Relaxed structures: HfTi2SiC4

In HfTi2SiC4, every Ti atom was replaced by V, Zr or Ta. Each began in the structure of HfTi2SiC4, and the atoms and the lattice relaxed within its symmetry.

HfTi2SiC4 (P3m1), relaxed in PBEsol (VASP):
{"group": "P3m1", "cell": {"a": 3.36, "c": 10.47}, "sites": [["C", "1a", 0, 0, 0.493], ["C", "1a", 0, 0, 0.9842], ["C", "1b", "1/3", "2/3", 0.2686], ["C", "1c", "2/3", "1/3", 0.7415], ["Hf", "1a", 0, 0, 0.1943], ["Si", "1b", "1/3", "2/3", 0.4457], ["Ti", "1a", 0, 0, 0.692], ["Ti", "1c", "2/3", "1/3", 0.9327]]}

HfTi2SiC4 (P3m1), relaxed in LAK (VASP):
{"group": "P3m1", "cell": {"a": 3.39, "c": 10.733}, "sites": [["C", "1a", 0, 0, 0.4913], ["C", "1a", 0, 0, 0.9902], ["C", "1b", "1/3", "2/3", 0.2693], ["C", "1c", "2/3", "1/3", 0.7423], ["Hf", "1a", 0, 0, 0.197], ["Si", "1b", "1/3", "2/3", 0.4416], ["Ti", "1a", 0, 0, 0.6879], ["Ti", "1c", "2/3", "1/3", 0.9325]]}

HfTi2SiC4 (P3m1), relaxed in r2SCAN-L (VASP):
{"group": "P3m1", "cell": {"a": 3.369, "c": 10.619}, "sites": [["C", "1a", 0, 0, 0.4926], ["C", "1a", 0, 0, 0.9872], ["C", "1b", "1/3", "2/3", 0.2696], ["C", "1c", "2/3", "1/3", 0.7419], ["Hf", "1a", 0, 0, 0.1953], ["Si", "1b", "1/3", "2/3", 0.4437], ["Ti", "1a", 0, 0, 0.6895], ["Ti", "1c", "2/3", "1/3", 0.9321]]}

HfV2SiC4 (P3m1), relaxed in PBEsol (VASP):
{"group": "P3m1", "cell": {"a": 3.33, "c": 9.823}, "sites": [["C", "1a", 0, 0, 0.5118], ["C", "1a", 0, 0, 0.9477], ["C", "1b", "1/3", "2/3", 0.2699], ["C", "1c", "2/3", "1/3", 0.731], ["Hf", "1a", 0, 0, 0.1817], ["Si", "1b", "1/3", "2/3", 0.4594], ["V", "1a", 0, 0, 0.722], ["V", "1c", "2/3", "1/3", 0.9284]]}

HfV2SiC4 (P3m1), relaxed in r2SCAN-L (VASP):
{"group": "P3m1", "cell": {"a": 3.326, "c": 10.136}, "sites": [["C", "1a", 0, 0, 0.5097], ["C", "1a", 0, 0, 0.9596], ["C", "1b", "1/3", "2/3", 0.2721], ["C", "1c", "2/3", "1/3", 0.7366], ["Hf", "1a", 0, 0, 0.185], ["Si", "1b", "1/3", "2/3", 0.4535], ["V", "1a", 0, 0, 0.7089], ["V", "1c", "2/3", "1/3", 0.9265]]}

HfZr2SiC4 (P3m1), relaxed in r2SCAN (VASP):
{"group": "P3m1", "cell": {"a": 3.514, "c": 11.044}, "sites": [["C", "1a", 0, 0, 0.0096], ["C", "1a", 0, 0, 0.4743], ["C", "1b", "1/3", "2/3", 0.264], ["C", "1c", "2/3", "1/3", 0.7444], ["Hf", "1a", 0, 0, 0.2081], ["Si", "1b", "1/3", "2/3", 0.4292], ["Zr", "1a", 0, 0, 0.6785], ["Zr", "1c", "2/3", "1/3", 0.9439]]}

HfZr2SiC4 (P3m1), relaxed in PBEsol (VASP):
{"group": "P3m1", "cell": {"a": 3.495, "c": 10.968}, "sites": [["C", "1a", 0, 0, 0.0084], ["C", "1a", 0, 0, 0.4743], ["C", "1b", "1/3", "2/3", 0.2642], ["C", "1c", "2/3", "1/3", 0.7443], ["Hf", "1a", 0, 0, 0.2073], ["Si", "1b", "1/3", "2/3", 0.431], ["Zr", "1a", 0, 0, 0.6788], ["Zr", "1c", "2/3", "1/3", 0.9437]]}

HfZr2SiC4 (P3m1), relaxed in r2SCAN-L (VASP):
{"group": "P3m1", "cell": {"a": 3.516, "c": 11.057}, "sites": [["C", "1a", 0, 0, 0.0093], ["C", "1a", 0, 0, 0.4746], ["C", "1b", "1/3", "2/3", 0.2646], ["C", "1c", "2/3", "1/3", 0.7442], ["Hf", "1a", 0, 0, 0.2077], ["Si", "1b", "1/3", "2/3", 0.4297], ["Zr", "1a", 0, 0, 0.6784], ["Zr", "1c", "2/3", "1/3", 0.9436]]}

HfTa2SiC4 (P3m1), relaxed in r2SCAN (VASP):
{"group": "P3m1", "cell": {"a": 3.385, "c": 10.961}, "sites": [["C", "1a", 0, 0, 0.4889], ["C", "1a", 0, 0, 0.9953], ["C", "1b", "1/3", "2/3", 0.271], ["C", "1c", "2/3", "1/3", 0.7408], ["Hf", "1a", 0, 0, 0.2001], ["Si", "1b", "1/3", "2/3", 0.4384], ["Ta", "1a", 0, 0, 0.6846], ["Ta", "1c", "2/3", "1/3", 0.933]]}

HfTa2SiC4 (P3m1), relaxed in PBEsol (VASP):
{"group": "P3m1", "cell": {"a": 3.372, "c": 10.904}, "sites": [["C", "1a", 0, 0, 0.4889], ["C", "1a", 0, 0, 0.995], ["C", "1b", "1/3", "2/3", 0.271], ["C", "1c", "2/3", "1/3", 0.7408], ["Hf", "1a", 0, 0, 0.1996], ["Si", "1b", "1/3", "2/3", 0.4397], ["Ta", "1a", 0, 0, 0.6848], ["Ta", "1c", "2/3", "1/3", 0.9323]]}

HfTa2SiC4 (P3m1), relaxed in LAK (VASP):
{"group": "P3m1", "cell": {"a": 3.403, "c": 11.057}, "sites": [["C", "1a", 0, 0, 0.4889], ["C", "1a", 0, 0, 0.9957], ["C", "1b", "1/3", "2/3", 0.2716], ["C", "1c", "2/3", "1/3", 0.7407], ["Hf", "1a", 0, 0, 0.2002], ["Si", "1b", "1/3", "2/3", 0.4376], ["Ta", "1a", 0, 0, 0.6841], ["Ta", "1c", "2/3", "1/3", 0.9332]]}

HfTa2SiC4 (P3m1), relaxed in r2SCAN-L (VASP):
{"group": "P3m1", "cell": {"a": 3.387, "c": 11.001}, "sites": [["C", "1a", 0, 0, 0.489], ["C", "1a", 0, 0, 0.9956], ["C", "1b", "1/3", "2/3", 0.2715], ["C", "1c", "2/3", "1/3", 0.7409], ["Hf", "1a", 0, 0, 0.1995], ["Si", "1b", "1/3", "2/3", 0.4382], ["Ta", "1a", 0, 0, 0.6842], ["Ta", "1c", "2/3", "1/3", 0.933]]}

HfTa2SiC4 (P3m1), held on the lattice of HfTi2SiC4, relaxed in r2SCAN (VASP):
{"group": "P3m1", "cell": {"a": 3.37, "c": 10.603}, "sites": [["C", "1a", 0, 0, 0.486], ["C", "1a", 0, 0, 0.9952], ["C", "1b", "1/3", "2/3", 0.2696], ["C", "1c", "2/3", "1/3", 0.7396], ["Hf", "1a", 0, 0, 0.2026], ["Si", "1b", "1/3", "2/3", 0.4396], ["Ta", "1a", 0, 0, 0.6851], ["Ta", "1c", "2/3", "1/3", 0.9342]]}

HfTa2SiC4 (P3m1), held on the lattice of HfTi2SiC4, relaxed in PBEsol (VASP):
{"group": "P3m1", "cell": {"a": 3.361, "c": 10.469}, "sites": [["C", "1a", 0, 0, 0.4849], ["C", "1a", 0, 0, 0.9949], ["C", "1b", "1/3", "2/3", 0.2692], ["C", "1c", "2/3", "1/3", 0.739], ["Hf", "1a", 0, 0, 0.2032], ["Si", "1b", "1/3", "2/3", 0.4413], ["Ta", "1a", 0, 0, 0.6854], ["Ta", "1c", "2/3", "1/3", 0.9341]]}

HfTa2SiC4 (P3m1), held on the lattice of HfTi2SiC4, relaxed in r2SCAN-L (VASP):
{"group": "P3m1", "cell": {"a": 3.369, "c": 10.617}, "sites": [["C", "1a", 0, 0, 0.4859], ["C", "1a", 0, 0, 0.9955], ["C", "1b", "1/3", "2/3", 0.2702], ["C", "1c", "2/3", "1/3", 0.7395], ["Hf", "1a", 0, 0, 0.2021], ["Si", "1b", "1/3", "2/3", 0.4397], ["Ta", "1a", 0, 0, 0.6848], ["Ta", "1c", "2/3", "1/3", 0.9342]]}
